Relaxed structures: InAl5P4As2

In InAl5P4As2, every Al atom was replaced by B or Ga. Each began in the structure of InAl5P4As2, and the atoms and the lattice relaxed within its symmetry.

InAl5P4As2 (P3m1), relaxed in LDA (GPAW):
{"group": "P3m1", "cell": {"a": 3.931, "c": 19.318}, "sites": [["Al", "1a", 0, 0, 0.0032], ["Al", "1a", 0, 0, 0.4939], ["Al", "1b", "1/3", "2/3", 0.1636], ["Al", "1c", "2/3", "1/3", 0.3334], ["Al", "1c", "2/3", "1/3", 0.843], ["As", "1c", "2/3", "1/3", 0.2072], ["As", "1c", "2/3", "1/3", 0.7177], ["In", "1b", "1/3", "2/3", 0.6618], ["P", "1a", 0, 0, 0.3718], ["P", "1a", 0, 0, 0.8811], ["P", "1b", "1/3", "2/3", 0.0416], ["P", "1b", "1/3", "2/3", 0.5318]]}

InAl5P4As2 (P3m1), relaxed in MS0 (VASP):
{"group": "P3m1", "cell": {"a": 3.966, "c": 19.54}, "sites": [["Al", "1a", 0, 0, 0.0033], ["Al", "1a", 0, 0, 0.4934], ["Al", "1b", "1/3", "2/3", 0.1633], ["Al", "1c", "2/3", "1/3", 0.3331], ["Al", "1c", "2/3", "1/3", 0.8434], ["As", "1c", "2/3", "1/3", 0.207], ["As", "1c", "2/3", "1/3", 0.7182], ["In", "1b", "1/3", "2/3", 0.6621], ["P", "1a", 0, 0, 0.3716], ["P", "1a", 0, 0, 0.8816], ["P", "1b", "1/3", "2/3", 0.0418], ["P", "1b", "1/3", "2/3", 0.5312]]}

InAl5P4As2 (P3m1), relaxed in r2SCAN50 (our DFT code):
{"group": "P3m1", "cell": {"a": 3.936, "c": 19.362}, "sites": [["Al", "1a", 0, 0, 0.0032], ["Al", "1a", 0, 0, 0.4936], ["Al", "1b", "1/3", "2/3", 0.1637], ["Al", "1c", "2/3", "1/3", 0.333], ["Al", "1c", "2/3", "1/3", 0.8428], ["As", "1c", "2/3", "1/3", 0.2071], ["As", "1c", "2/3", "1/3", 0.7178], ["In", "1b", "1/3", "2/3", 0.6622], ["P", "1a", 0, 0, 0.3716], ["P", "1a", 0, 0, 0.8812], ["P", "1b", "1/3", "2/3", 0.0419], ["P", "1b", "1/3", "2/3", 0.5319]]}

InAl5P4As2 (P3m1), relaxed in HSE06 (our DFT code):
{"group": "P3m1", "cell": {"a": 3.963, "c": 19.497}, "sites": [["Al", "1a", 0, 0, 0.0034], ["Al", "1a", 0, 0, 0.4932], ["Al", "1b", "1/3", "2/3", 0.1635], ["Al", "1c", "2/3", "1/3", 0.3331], ["Al", "1c", "2/3", "1/3", 0.8434], ["As", "1c", "2/3", "1/3", 0.2071], ["As", "1c", "2/3", "1/3", 0.7184], ["In", "1b", "1/3", "2/3", 0.6619], ["P", "1a", 0, 0, 0.3714], ["P", "1a", 0, 0, 0.8816], ["P", "1b", "1/3", "2/3", 0.0418], ["P", "1b", "1/3", "2/3", 0.5313]]}

InAl5P4As2 (P3m1), relaxed in optB88-vdW (CP2K):
{"group": "P3m1", "cell": {"a": 3.989, "c": 19.674}, "sites": [["Al", "1a", 0, 0, 0.0038], ["Al", "1a", 0, 0, 0.4925], ["Al", "1b", "1/3", "2/3", 0.1633], ["Al", "1c", "2/3", "1/3", 0.3329], ["Al", "1c", "2/3", "1/3", 0.8444], ["As", "1c", "2/3", "1/3", 0.207], ["As", "1c", "2/3", "1/3", 0.7194], ["In", "1b", "1/3", "2/3", 0.6611], ["P", "1a", 0, 0, 0.3712], ["P", "1a", 0, 0, 0.8825], ["P", "1b", "1/3", "2/3", 0.0421], ["P", "1b", "1/3", "2/3", 0.5299]]}

InB5P4As2 (P3m1), unstable to distortion according to a learned potential, relaxed in PBEsol (our DFT code):
{"group": "P3m1", "cell": {"a": 3.195, "c": 19.324}, "sites": [["As", "1c", "2/3", "1/3", 0.2022], ["As", "1c", "2/3", "1/3", 0.7862], ["B", "1a", 0, 0, 0.0283], ["B", "1a", 0, 0, 0.4441], ["B", "1b", "1/3", "2/3", 0.1624], ["B", "1c", "2/3", "1/3", 0.3091], ["B", "1c", "2/3", "1/3", 0.8933], ["In", "1b", "1/3", "2/3", 0.6153], ["P", "1a", 0, 0, 0.3428], ["P", "1a", 0, 0, 0.9268], ["P", "1b", "1/3", "2/3", 0.0622], ["P", "1b", "1/3", "2/3", 0.4776]]}

InB5P4As2 (P3m1), unstable to distortion according to a learned potential, relaxed in MS0 (VASP):
{"group": "P3m1", "cell": {"a": 3.203, "c": 19.633}, "sites": [["As", "1c", "2/3", "1/3", 0.2017], ["As", "1c", "2/3", "1/3", 0.7916], ["B", "1a", 0, 0, 0.0305], ["B", "1a", 0, 0, 0.4406], ["B", "1b", "1/3", "2/3", 0.1625], ["B", "1c", "2/3", "1/3", 0.3078], ["B", "1c", "2/3", "1/3", 0.8977], ["In", "1b", "1/3", "2/3", 0.6094], ["P", "1a", 0, 0, 0.3405], ["P", "1a", 0, 0, 0.9304], ["P", "1b", "1/3", "2/3", 0.0638], ["P", "1b", "1/3", "2/3", 0.4735]]}

InB5P4As2 (P3m1), unstable to distortion according to a learned potential, relaxed in HSE06 (our DFT code):
{"group": "P3m1", "cell": {"a": 3.203, "c": 19.544}, "sites": [["As", "1c", "2/3", "1/3", 0.2018], ["As", "1c", "2/3", "1/3", 0.791], ["B", "1a", 0, 0, 0.0304], ["B", "1a", 0, 0, 0.441], ["B", "1b", "1/3", "2/3", 0.1631], ["B", "1c", "2/3", "1/3", 0.3076], ["B", "1c", "2/3", "1/3", 0.8968], ["In", "1b", "1/3", "2/3", 0.6098], ["P", "1a", 0, 0, 0.3407], ["P", "1a", 0, 0, 0.93], ["P", "1b", "1/3", "2/3", 0.0638], ["P", "1b", "1/3", "2/3", 0.474]]}

InB5P4As2 (P3m1), unstable to distortion according to a learned potential, relaxed in optB88-vdW (CP2K):
{"group": "P3m1", "cell": {"a": 3.232, "c": 19.703}, "sites": [["As", "1c", "2/3", "1/3", 0.2016], ["As", "1c", "2/3", "1/3", 0.7896], ["B", "1a", 0, 0, 0.0298], ["B", "1a", 0, 0, 0.4414], ["B", "1b", "1/3", "2/3", 0.1621], ["B", "1c", "2/3", "1/3", 0.3082], ["B", "1c", "2/3", "1/3", 0.8965], ["In", "1b", "1/3", "2/3", 0.6125], ["P", "1a", 0, 0, 0.3411], ["P", "1a", 0, 0, 0.9295], ["P", "1b", "1/3", "2/3", 0.0632], ["P", "1b", "1/3", "2/3", 0.4744]]}

InGa5P4As2 (P3m1), relaxed in PBEsol (our DFT code):
{"group": "P3m1", "cell": {"a": 3.941, "c": 19.425}, "sites": [["As", "1c", "2/3", "1/3", 0.2069], ["As", "1c", "2/3", "1/3", 0.7187], ["Ga", "1a", 0, 0, 0.0036], ["Ga", "1a", 0, 0, 0.4927], ["Ga", "1b", "1/3", "2/3", 0.1633], ["Ga", "1c", "2/3", "1/3", 0.3328], ["Ga", "1c", "2/3", "1/3", 0.8438], ["In", "1b", "1/3", "2/3", 0.6616], ["P", "1a", 0, 0, 0.3711], ["P", "1a", 0, 0, 0.882], ["P", "1b", "1/3", "2/3", 0.0421], ["P", "1b", "1/3", "2/3", 0.5312]]}

InGa5P4As2 (P3m1), relaxed in LDA (GPAW):
{"group": "P3m1", "cell": {"a": 3.929, "c": 19.337}, "sites": [["As", "1c", "2/3", "1/3", 0.207], ["As", "1c", "2/3", "1/3", 0.7177], ["Ga", "1a", 0, 0, 0.0033], ["Ga", "1a", 0, 0, 0.4935], ["Ga", "1b", "1/3", "2/3", 0.1637], ["Ga", "1c", "2/3", "1/3", 0.333], ["Ga", "1c", "2/3", "1/3", 0.8429], ["In", "1b", "1/3", "2/3", 0.662], ["P", "1a", 0, 0, 0.3715], ["P", "1a", 0, 0, 0.8813], ["P", "1b", "1/3", "2/3", 0.042], ["P", "1b", "1/3", "2/3", 0.5323]]}

InGa5P4As2 (P3m1), relaxed in MS0 (VASP):
{"group": "P3m1", "cell": {"a": 3.968, "c": 19.55}, "sites": [["As", "1c", "2/3", "1/3", 0.207], ["As", "1c", "2/3", "1/3", 0.7179], ["Ga", "1a", 0, 0, 0.0029], ["Ga", "1a", 0, 0, 0.4936], ["Ga", "1b", "1/3", "2/3", 0.1635], ["Ga", "1c", "2/3", "1/3", 0.3333], ["Ga", "1c", "2/3", "1/3", 0.8428], ["In", "1b", "1/3", "2/3", 0.662], ["P", "1a", 0, 0, 0.372], ["P", "1a", 0, 0, 0.8813], ["P", "1b", "1/3", "2/3", 0.042], ["P", "1b", "1/3", "2/3", 0.5316]]}

InGa5P4As2 (P3m1), relaxed in r2SCAN50 (our DFT code):
{"group": "P3m1", "cell": {"a": 3.92, "c": 19.328}, "sites": [["As", "1c", "2/3", "1/3", 0.2069], ["As", "1c", "2/3", "1/3", 0.7182], ["Ga", "1a", 0, 0, 0.0034], ["Ga", "1a", 0, 0, 0.493], ["Ga", "1b", "1/3", "2/3", 0.1636], ["Ga", "1c", "2/3", "1/3", 0.3326], ["Ga", "1c", "2/3", "1/3", 0.8432], ["In", "1b", "1/3", "2/3", 0.6622], ["P", "1a", 0, 0, 0.3713], ["P", "1a", 0, 0, 0.8817], ["P", "1b", "1/3", "2/3", 0.0422], ["P", "1b", "1/3", "2/3", 0.5318]]}

InGa5P4As2 (P3m1), relaxed in HSE06 (our DFT code):
{"group": "P3m1", "cell": {"a": 3.96, "c": 19.506}, "sites": [["As", "1c", "2/3", "1/3", 0.2069], ["As", "1c", "2/3", "1/3", 0.7183], ["Ga", "1a", 0, 0, 0.0034], ["Ga", "1a", 0, 0, 0.4929], ["Ga", "1b", "1/3", "2/3", 0.1634], ["Ga", "1c", "2/3", "1/3", 0.3328], ["Ga", "1c", "2/3", "1/3", 0.8435], ["In", "1b", "1/3", "2/3", 0.662], ["P", "1a", 0, 0, 0.3713], ["P", "1a", 0, 0, 0.8819], ["P", "1b", "1/3", "2/3", 0.0421], ["P", "1b", "1/3", "2/3", 0.5316]]}

InGa5P4As2 (P3m1), held on the lattice of InAl5P4As2, relaxed in r2SCAN (our DFT code):
{"group": "P3m1", "cell": {"a": 3.964, "c": 19.506}, "sites": [["As", "1c", "2/3", "1/3", 0.2067], ["As", "1c", "2/3", "1/3", 0.7187], ["Ga", "1a", 0, 0, 0.0036], ["Ga", "1a", 0, 0, 0.4926], ["Ga", "1b", "1/3", "2/3", 0.1635], ["Ga", "1c", "2/3", "1/3", 0.3326], ["Ga", "1c", "2/3", "1/3", 0.8437], ["In", "1b", "1/3", "2/3", 0.6621], ["P", "1a", 0, 0, 0.371], ["P", "1a", 0, 0, 0.8821], ["P", "1b", "1/3", "2/3", 0.0422], ["P", "1b", "1/3", "2/3", 0.5312]]}

InGa5P4As2 (P3m1), held on the lattice of InAl5P4As2, relaxed in PBEsol (our DFT code):
{"group": "P3m1", "cell": {"a": 3.958, "c": 19.461}, "sites": [["As", "1c", "2/3", "1/3", 0.2068], ["As", "1c", "2/3", "1/3", 0.7185], ["Ga", "1a", 0, 0, 0.0036], ["Ga", "1a", 0, 0, 0.4928], ["Ga", "1b", "1/3", "2/3", 0.1634], ["Ga", "1c", "2/3", "1/3", 0.3328], ["Ga", "1c", "2/3", "1/3", 0.8438], ["In", "1b", "1/3", "2/3", 0.6618], ["P", "1a", 0, 0, 0.3711], ["P", "1a", 0, 0, 0.882], ["P", "1b", "1/3", "2/3", 0.0421], ["P", "1b", "1/3", "2/3", 0.5312]]}

InGa5P4As2 (P3m1), held on the lattice of InAl5P4As2, relaxed in MS0 (VASP):
{"group": "P3m1", "cell": {"a": 3.966, "c": 19.54}, "sites": [["As", "1c", "2/3", "1/3", 0.207], ["As", "1c", "2/3", "1/3", 0.7179], ["Ga", "1a", 0, 0, 0.0029], ["Ga", "1a", 0, 0, 0.4937], ["Ga", "1b", "1/3", "2/3", 0.1636], ["Ga", "1c", "2/3", "1/3", 0.3332], ["Ga", "1c", "2/3", "1/3", 0.8428], ["In", "1b", "1/3", "2/3", 0.662], ["P", "1a", 0, 0, 0.3719], ["P", "1a", 0, 0, 0.8813], ["P", "1b", "1/3", "2/3", 0.042], ["P", "1b", "1/3", "2/3", 0.5316]]}

InGa5P4As2 (P3m1), held on the lattice of InAl5P4As2, relaxed in HSE06 (our DFT code):
{"group": "P3m1", "cell": {"a": 3.963, "c": 19.497}, "sites": [["As", "1c", "2/3", "1/3", 0.2068], ["As", "1c", "2/3", "1/3", 0.7183], ["Ga", "1a", 0, 0, 0.0035], ["Ga", "1a", 0, 0, 0.4929], ["Ga", "1b", "1/3", "2/3", 0.1634], ["Ga", "1c", "2/3", "1/3", 0.3328], ["Ga", "1c", "2/3", "1/3", 0.8435], ["In", "1b", "1/3", "2/3", 0.662], ["P", "1a", 0, 0, 0.3713], ["P", "1a", 0, 0, 0.8818], ["P", "1b", "1/3", "2/3", 0.0421], ["P", "1b", "1/3", "2/3", 0.5316]]}
